Computed properties of Rh2Ni12CuAg (Cmmm)

Rh2Ni12CuAg was derived from IrNi6Cu (Fmmm) by replacing 50% of the Cu by Ag in an ordered pattern, then replacing Ir by Rh.

We optimised the atoms and lattice with plane-wave r2SCAN in VASP, keeping the symmetry. For comparison we relaxed it with PBEsol (VASP) and the machine-learned potential SevenNet-0.

Computing times, on virtual CPUs of a shared AMD EPYC server
Method | k-points | One run
r2SCAN (VASP) | 6×5×5 | not given
PBEsol (VASP) | 6×5×5 | not given
SevenNet-0 | n/a | under 1 s on 1 CPU
PBEsol+DMFT (w2dynamics) | 6×6×6 | 21 min on 16 CPUs
One run is the wall time to compute the 16-atom cell from scratch, at fixed geometry with those k-points, plus any analysis of its bands, orbitals and charges, which differs between methods. DMFT's k-points and times are for primitive cells, which can have fewer atoms, and one run covers its bands and all the iterations of its loop.

r2SCAN tends to overstate a metal's moments. The density of states is a broadened average over interpolated bands, and can be 20% or more from the value at the Fermi level itself. The spins were started parallel, and another order may lie lower.

Property | r2SCAN | PBEsol | SevenNet-0
Formation energy (eV/atom) | 0.085 | 0.090 | 0.096
Spin moment per atom (μB) | 0.65 | 0.55 | n/a
Volume per atom (Å³) | 11.53 | 11.31 | 11.79
Bulk modulus (GPa) | n/a | n/a | 198
Density of states within 0.4 eV of E_F (states/eV per atom) | 1.08 | 1.49 | n/a

It has no band gap in r2SCAN, and the states at the Fermi level are mainly Ni d. Dynamical mean-field theory (PBEsol+DMFT in w2dynamics; U = 8.5 eV and J = 0.93 eV on Ni d; U = 4.5 eV and J = 0.67 eV on Rh d) describes the paramagnet at 600 K. Such results depend on U and J. The paramagnet is a Fermi liquid. It has a mass enhancement of 2.1 and no large unscreened d moment.

At 0 K, SevenNet-0 finds no imaginary vibration in a supercell of 32 atoms. In r2SCAN it is unstable against its elements.

The crystal is orthorhombic (Cmmm). Its primitive cell in POSCAR format:
Rh2Ni12CuAg
1.0
5.1323 0 0
0 3.5197 -5.1066
0 3.5197 5.1066
Ni Ag Cu Rh
12 1 1 2
Direct
0.5 0.2532 0.7468
0 0.7519 0.2481
0.5 0.7468 0.2532
0 0.2481 0.7519
0.244 0.1238 0.3878
0.756 0.6122 0.8762
0.756 0.8762 0.6122
0.244 0.3878 0.1238
0.244 0.8762 0.6122
0.756 0.3878 0.1238
0.756 0.1238 0.3878
0.244 0.6122 0.8762
0.5 0 0
0 0.5 0.5
0 0 0
0.5 0.5 0.5